Relaxed structures: Zr3TiO8

Biaxial strain was applied to Zr3TiO8 in the (001) plane. Positive strain is tensile. Indices refer to the conventional cell of the ordered crystal (I-42m). The atoms and the rest of the lattice relaxed, so that the only stress is the imposed one.

Zr3TiO8 (I-42m), -1.5% biaxial strain in the (001) plane, relaxed in PBE:
{"group": "I-42m", "cell": {"a": 4.994, "c": 10.669}, "sites": [["O", "8i", 0.2083, 0.2083, 0.658], ["O", "8i", 0.2238, 0.2238, 0.9097], ["Ti", "2a", 0, 0, 0], ["Zr", "2b", 0, 0, 0.5], ["Zr", "4d", 0, 0.5, 0.25]]}

Zr3TiO8 (I-42m), -0.75% biaxial strain in the (001) plane, relaxed in PBE:
{"group": "I-42m", "cell": {"a": 5.032, "c": 10.614}, "sites": [["O", "8i", 0.2073, 0.2073, 0.6583], ["O", "8i", 0.2233, 0.2233, 0.9098], ["Ti", "2a", 0, 0, 0], ["Zr", "2b", 0, 0, 0.5], ["Zr", "4d", 0, 0.5, 0.25]]}

Zr3TiO8 (I-42m), +0.75% biaxial strain in the (001) plane, relaxed in PBE:
{"group": "I-42m", "cell": {"a": 5.108, "c": 10.511}, "sites": [["O", "8i", 0.2052, 0.2052, 0.6589], ["O", "8i", 0.2222, 0.2222, 0.9099], ["Ti", "2a", 0, 0, 0], ["Zr", "2b", 0, 0, 0.5], ["Zr", "4d", 0, 0.5, 0.25]]}

Zr3TiO8 (I-42m), +1.5% biaxial strain in the (001) plane, relaxed in PBE:
{"group": "I-42m", "cell": {"a": 5.146, "c": 10.463}, "sites": [["O", "8i", 0.2041, 0.2041, 0.6591], ["O", "8i", 0.2216, 0.2216, 0.91], ["Ti", "2a", 0, 0, 0], ["Zr", "2b", 0, 0, 0.5], ["Zr", "4d", 0, 0.5, 0.25]]}

Zr3TiO8 (I-42m), +1.5% biaxial strain in the (001) plane, other dimensions held, relaxed in PBE:
{"group": "I-42m", "cell": {"a": 5.146, "c": 10.561}, "sites": [["O", "8i", 0.2039, 0.2039, 0.6602], ["O", "8i", 0.2221, 0.2221, 0.9112], ["Ti", "2a", 0, 0, 0], ["Zr", "2b", 0, 0, 0.5], ["Zr", "4d", 0, 0.5, 0.25]]}
